Computed properties of Hf4FeIr3 (I4/mmm)

The starting structure is a calculated one from the Alexandria database (agm006078441).

We optimised the atoms and lattice with plane-wave PBEsol in our DFT code, keeping the symmetry. For comparison we relaxed it with the hybrid HSE06 (our DFT code) and the machine-learned potential SevenNet-0.

Computing times, on virtual CPUs of a shared AMD EPYC server
Method | k-points | One run
PBEsol (our DFT code) | 8×8×8 | 2.2 min on 1 CPU
r2SCAN-L (VASP) | 8×8×8 | not given
r2SCAN (our DFT code) | 8×8×8 | 90 s on 1 CPU
HSE06 (our DFT code) | 7×7×7 | 76 s on 16 CPUs
SevenNet-0 | n/a | under 1 s on 1 CPU
PBEsol+DMFT (w2dynamics) | 8×8×8 | not given
One run is the wall time to compute the 8-atom cell from scratch, at fixed geometry with those k-points, plus any analysis of its bands, orbitals and charges, which differs between methods. DMFT's k-points and times are for primitive cells, which can have fewer atoms, and one run covers its bands and all the iterations of its loop.

HSE06 tends to make a metal's bands too wide and its moments too large, so a GGA is often nearer to measurement. The density of states is a broadened average over interpolated bands, and can be 20% or more from the value at the Fermi level itself. Bulk Hf4FeIr3 was computed with parallel spins. At its relaxed geometry under PBEsol, the lower of two antiparallel starts ends within 15 meV per magnetic atom, so the true order is left open. A review of the runs doubts the bulk modulus from PBEsol (our DFT code), as the result may have an error that comes from the set-up or the analysis.

The crystal is tetragonal (I4/mmm). Its primitive cell in fractional coordinates:
a, b, c = 4.519, 4.519, 7.292 Å; α, β, γ = 108.05°, 71.95°, 90°
Fe 0 0 0
Hf 0.6226 0.8774 0.7548
Hf 0.3774 0.1226 0.2452
Hf 0.1226 0.3774 0.7548
Hf 0.8774 0.6226 0.2452
Ir 0.5 0.5 0
Ir 0.2407 0.7593 0.5185
Ir 0.7593 0.2407 0.4815

At 0 K, PBEsol finds no imaginary vibration at the zone centre, though SevenNet-0 finds almost no stiffness against one strain.

Property | PBEsol | HSE06 | SevenNet-0
Formation energy (eV/atom) | −0.735 | n/a | −0.793
Spin moment per atom (μB) | 0.15 | 0.28 | n/a
Volume per atom (Å³) | 16.73 | n/a | 17.31
Bulk modulus (GPa) | 185 | n/a | n/a
Density of states at E_F (states/eV per atom) | 0.71 | 0.35 | n/a

It has no band gap in PBEsol, and the states at the Fermi level are mainly Hf d and Ir d. It has none in HSE06 either. In VASP, PBEsol gives a bulk modulus of 201 GPa. Dynamical mean-field theory (PBEsol+DMFT in w2dynamics; U = 6.6 eV and J = 0.82 eV on Fe d) describes the paramagnet at 600 K. Such results depend on U and J. The paramagnet is a metal whose quasiparticles are damped, so its mass enhancement is rough. It has a mass enhancement of 2.1 and unscreened d moments of up to 1.2 μB.